Relaxed structures: Cu3V2O8

In Cu3V2O8, one Cu atom in 6 (5-fold site) was replaced by Fe or Ag. All runs used one cell of 26 atoms, in which the atoms and the lattice relaxed.

Cu3V2O8 (P-1), spin-polarized, relaxed in PBEsol0:
{"group": "P-1", "cell": {"a": 5.057, "b": 5.377, "c": 6.456, "alpha": 69.5, "beta": 87.95, "gamma": 68.66}, "sites": [["Cu", "1a", 0, 0, 0], ["Cu", "2i", 0.2685, 0.1903, 0.3272], ["O", "2i", 0.1375, 0.6674, 0.6548], ["O", "2i", 0.2293, 0.1981, 0.0306], ["O", "2i", 0.3137, 0.6435, 0.1668], ["O", "2i", 0.3786, 0.1435, 0.6218], ["V", "2i", 0.3667, 0.3427, 0.7851]]}

Fe substituting for Cu (5-fold site) in Cu3V2O8 (P-1), 1 in 6, spin-polarized, relaxed in r2SCAN:
26
Lattice="-3.1883 4.958 0.0008 -1.8143 -2.515 6.084 5.3029 2.408 6.1048" pbc="T T T"
O -2.266 3.504 0.994
O 0.062 2.414 2.094
O -2.757 2.283 3.709
O 2.423 2.3 3.731
O 0.175 0.054 4.004
Cu -1.72 0.615 4.158
Cu 0.238 5.563 4.167
V -2.443 3.645 4.738
V 2.706 3.653 4.818
O -0.752 3.846 5.059
O -1.475 1.401 5.928
O 3.69 1.372 5.949
Cu 0.131 2.408 6.084
O -3.389 3.468 6.243
O 1.753 3.386 6.285
O 1.015 0.937 7.165
V -2.426 1.243 7.392
V 2.768 1.192 7.424
Fe 0.087 -0.583 7.986
Cu 1.981 4.157 8.054
O 0.148 4.799 8.179
O -2.168 2.637 8.429
O 3.082 2.534 8.47
O 0.308 2.485 10.143
O 2.583 1.335 11.193
Cu 0.301 4.838 12.163

Fe substituting for Cu (5-fold site) in Cu3V2O8 (P-1), 1 in 6, spin-polarized, relaxed in PBEsol (doubtful):
26
Lattice="-3.1671 4.903 0.0423 -1.8486 -2.4659 6.0659 5.2886 2.4459 6.0876" pbc="T T T"
O -2.274 3.455 1.005
O 0.09 2.4 2.077
O -2.73 2.3 3.704
O 2.44 2.31 3.696
O 0.142 0.086 4.027
Cu -1.798 0.57 4.204
Cu 0.209 5.484 4.23
V -2.44 3.624 4.778
V 2.715 3.629 4.822
O -0.735 3.862 5.094
O -1.49 1.45 5.917
O 3.683 1.451 5.914
Cu 0.123 2.429 6.086
O -3.404 3.429 6.304
O 1.743 3.377 6.295
O 0.955 0.969 7.12
V -2.45 1.282 7.388
V 2.725 1.262 7.394
Fe 0.073 -0.526 7.949
Cu 2.027 4.275 8.003
O 0.133 4.807 8.16
O -2.194 2.638 8.46
O 3.017 2.563 8.485
O 0.273 2.514 10.158
O 2.573 1.408 11.19
Cu 0.278 4.871 12.182

Ag substituting for Cu (5-fold site) in Cu3V2O8 (P-1), 1 in 6, spin-polarized, relaxed in r2SCAN:
26
Lattice="-3.1141 5.163 -0.1307 -1.7433 -2.7685 6.1699 5.3053 2.4306 6.1551" pbc="T T T"
O -2.192 3.861 0.847
O -0.204 2.573 2.054
O -2.726 2.183 3.743
O 0.199 -0.184 3.95
O 2.337 2.167 3.991
Cu -1.494 0.696 4.051
Cu 0.428 5.793 4.057
V -2.361 3.643 4.651
V 2.687 3.656 4.857
O -0.701 3.801 5.032
O -1.281 1.276 5.888
O 0.667 6.47 5.853
Cu 0.221 2.428 6.102
O -3.32 3.493 6.106
O 1.742 3.558 6.345
O 1.199 1.062 7.133
V -2.273 1.185 7.373
V 2.863 1.189 7.485
Ag 0.06 -0.916 8.168
Cu 1.964 4.113 8.162
O 0.274 5.014 8.204
O -1.795 2.524 8.412
O 3.201 2.62 8.443
O 0.391 2.183 10.13
O 2.607 1.068 11.309
Cu 3.553 -0.318 12.277

Ag substituting for Cu (5-fold site) in Cu3V2O8 (P-1), 1 in 6, spin-polarized, relaxed in PBEsol (doubtful: the cells may be in different spin or electronic states, so their differences needn't come from the stated change):
26
Lattice="-3.0999 5.1129 -0.0796 -1.7968 -2.7169 6.196 5.2541 2.4515 6.1504" pbc="T T T"
O -2.255 3.785 0.835
O -0.28 2.505 2
O -2.726 2.174 3.768
O 0.14 -0.18 4.032
O 2.313 2.189 3.986
Cu -1.523 0.693 4.12
Cu 0.349 5.72 4.122
V -2.381 3.59 4.744
V 2.672 3.635 4.889
O -0.71 3.824 5.125
O -1.329 1.344 5.934
O 3.726 1.395 5.956
Cu 0.181 2.454 6.145
O -3.347 3.41 6.203
O 1.724 3.516 6.394
O 1.132 1.101 7.14
V -2.362 1.208 7.424
V 2.817 1.26 7.479
Ag 0.073 -0.684 8.123
Cu 1.947 4.156 8.172
O 0.258 5.021 8.208
O -1.951 2.474 8.538
O 3.141 2.644 8.496
O 0.292 2.223 10.224
O 2.566 1.123 11.335
Cu 3.456 -0.25 12.288
